Relaxed structures: Mn3ZnN

In Mn3ZnN, every Zn atom was replaced by Cd, In or Hg. Each began in the structure of Mn3ZnN, and the atoms and the lattice relaxed within its symmetry.

Mn3ZnN (Pm-3m), spin-polarized, relaxed in r2SCAN (our DFT code):
{"group": "Pm-3m", "cell": {"a": 3.956}, "sites": [["Mn", "3c", 0, 0.5, 0.5], ["N", "1b", 0.5, 0.5, 0.5], ["Zn", "1a", 0, 0, 0]]}

Mn3ZnN (Pm-3m), spin-polarized, relaxed in LDA (VASP):
{"group": "Pm-3m", "cell": {"a": 3.698}, "sites": [["Mn", "3c", 0, 0.5, 0.5], ["N", "1b", 0.5, 0.5, 0.5], ["Zn", "1a", 0, 0, 0]]}

Mn3ZnN (Pm-3m), spin-polarized, relaxed in MS2 (VASP):
{"group": "Pm-3m", "cell": {"a": 3.912}, "sites": [["Mn", "3c", 0, 0.5, 0.5], ["N", "1b", 0.5, 0.5, 0.5], ["Zn", "1a", 0, 0, 0]]}

Mn3ZnN (Pm-3m), spin-polarized, relaxed in HSE06 (our DFT code):
{"group": "Pm-3m", "cell": {"a": 4.054}, "sites": [["Mn", "3c", 0, 0.5, 0.5], ["N", "1b", 0.5, 0.5, 0.5], ["Zn", "1a", 0, 0, 0]]}

Mn3CdN (Pm-3m), spin-polarized, not the ground state, relaxed in PBEsol (our DFT code):
{"group": "Pm-3m", "cell": {"a": 3.824}, "sites": [["Cd", "1a", 0, 0, 0], ["Mn", "3c", 0, 0.5, 0.5], ["N", "1b", 0.5, 0.5, 0.5]]}

Mn3CdN (Pm-3m), spin-polarized, not the ground state, relaxed in LDA (VASP):
{"group": "Pm-3m", "cell": {"a": 3.794}, "sites": [["Cd", "1a", 0, 0, 0], ["Mn", "3c", 0, 0.5, 0.5], ["N", "1b", 0.5, 0.5, 0.5]]}

Mn3CdN (Pm-3m), spin-polarized, not the ground state, relaxed in MS2 (VASP):
{"group": "Pm-3m", "cell": {"a": 4.009}, "sites": [["Cd", "1a", 0, 0, 0], ["Mn", "3c", 0, 0.5, 0.5], ["N", "1b", 0.5, 0.5, 0.5]]}

Mn3CdN (Pm-3m), spin-polarized, not the ground state, relaxed in HSE06 (our DFT code):
{"group": "Pm-3m", "cell": {"a": 4.191}, "sites": [["Cd", "1a", 0, 0, 0], ["Mn", "3c", 0, 0.5, 0.5], ["N", "1b", 0.5, 0.5, 0.5]]}

Mn3InN (Pm-3m), spin-polarized, relaxed in r2SCAN (our DFT code):
{"group": "Pm-3m", "cell": {"a": 4.08}, "sites": [["In", "1a", 0, 0, 0], ["Mn", "3c", 0, 0.5, 0.5], ["N", "1b", 0.5, 0.5, 0.5]]}

Mn3InN (Pm-3m), spin-polarized, relaxed in LDA (VASP):
{"group": "Pm-3m", "cell": {"a": 3.795}, "sites": [["In", "1a", 0, 0, 0], ["Mn", "3c", 0, 0.5, 0.5], ["N", "1b", 0.5, 0.5, 0.5]]}

Mn3InN (Pm-3m), spin-polarized, relaxed in MS2 (VASP):
{"group": "Pm-3m", "cell": {"a": 3.998}, "sites": [["In", "1a", 0, 0, 0], ["Mn", "3c", 0, 0.5, 0.5], ["N", "1b", 0.5, 0.5, 0.5]]}

Mn3InN (Pm-3m), spin-polarized, relaxed in HSE06 (our DFT code):
{"group": "Pm-3m", "cell": {"a": 4.292}, "sites": [["In", "1a", 0, 0, 0], ["Mn", "3c", 0, 0.5, 0.5], ["N", "1b", 0.5, 0.5, 0.5]]}

Mn3HgN (Pm-3m), spin-polarized, not the ground state, relaxed in r2SCAN (our DFT code):
{"group": "Pm-3m", "cell": {"a": 4.061}, "sites": [["Hg", "1a", 0, 0, 0], ["Mn", "3c", 0, 0.5, 0.5], ["N", "1b", 0.5, 0.5, 0.5]]}

Mn3HgN (Pm-3m), spin-polarized, not the ground state, relaxed in PBEsol (our DFT code):
{"group": "Pm-3m", "cell": {"a": 3.891}, "sites": [["Hg", "1a", 0, 0, 0], ["Mn", "3c", 0, 0.5, 0.5], ["N", "1b", 0.5, 0.5, 0.5]]}

Mn3HgN (Pm-3m), spin-polarized, not the ground state, relaxed in LDA (VASP) (doubtful):
{"group": "Pm-3m", "cell": {"a": 3.812}, "sites": [["Hg", "1a", 0, 0, 0], ["Mn", "3c", 0, 0.5, 0.5], ["N", "1b", 0.5, 0.5, 0.5]]}

Mn3HgN (Pm-3m), spin-polarized, not the ground state, relaxed in MS2 (VASP):
{"group": "Pm-3m", "cell": {"a": 4.019}, "sites": [["Hg", "1a", 0, 0, 0], ["Mn", "3c", 0, 0.5, 0.5], ["N", "1b", 0.5, 0.5, 0.5]]}

Mn3HgN (Pm-3m), spin-polarized, not the ground state, relaxed in HSE06 (our DFT code):
{"group": "Pm-3m", "cell": {"a": 4.192}, "sites": [["Hg", "1a", 0, 0, 0], ["Mn", "3c", 0, 0.5, 0.5], ["N", "1b", 0.5, 0.5, 0.5]]}

Mn3CdN (Pm-3m), held on the lattice of Mn3ZnN, spin-polarized, relaxed in r2SCAN (our DFT code):
{"group": "Pm-3m", "cell": {"a": 3.956}, "sites": [["Cd", "1a", 0, 0, 0], ["Mn", "3c", 0, 0.5, 0.5], ["N", "1b", 0.5, 0.5, 0.5]]}

Mn3CdN (Pm-3m), held on the lattice of Mn3ZnN, spin-polarized, relaxed in PBEsol (our DFT code):
{"group": "Pm-3m", "cell": {"a": 3.727}, "sites": [["Cd", "1a", 0, 0, 0], ["Mn", "3c", 0, 0.5, 0.5], ["N", "1b", 0.5, 0.5, 0.5]]}

Mn3CdN (Pm-3m), held on the lattice of Mn3ZnN, spin-polarized, relaxed in LDA (VASP):
{"group": "Pm-3m", "cell": {"a": 3.698}, "sites": [["Cd", "1a", 0, 0, 0], ["Mn", "3c", 0, 0.5, 0.5], ["N", "1b", 0.5, 0.5, 0.5]]}

Mn3CdN (Pm-3m), held on the lattice of Mn3ZnN, spin-polarized, relaxed in MS2 (VASP):
{"group": "Pm-3m", "cell": {"a": 3.912}, "sites": [["Cd", "1a", 0, 0, 0], ["Mn", "3c", 0, 0.5, 0.5], ["N", "1b", 0.5, 0.5, 0.5]]}

Mn3CdN (Pm-3m), held on the lattice of Mn3ZnN, spin-polarized, relaxed in HSE06 (our DFT code):
{"group": "Pm-3m", "cell": {"a": 4.055}, "sites": [["Cd", "1a", 0, 0, 0], ["Mn", "3c", 0, 0.5, 0.5], ["N", "1b", 0.5, 0.5, 0.5]]}
